Relaxed structures: WSSe

In WSSe, every W atom was replaced by Mo or Re. Each began in the structure of WSSe, and the atoms and the lattice relaxed within its symmetry.

WSSe (R3m), relaxed in LDA (SIESTA):
{"group": "R3m", "cell": {"a": 3.203, "c": 18.544}, "sites": [["S", "3a", 0, 0, 0.248], ["Se", "3a", 0, 0, 0.4236], ["W", "3a", 0, 0, 0.997]]}

ReSSe (R3m), unstable to distortion according to a learned potential, relaxed in LDA (SIESTA):
{"group": "R3m", "cell": {"a": 3.111, "c": 19.049}, "sites": [["Re", "3a", 0, 0, 0.9942], ["S", "3a", 0, 0, 0.2483], ["Se", "3a", 0, 0, 0.4262]]}
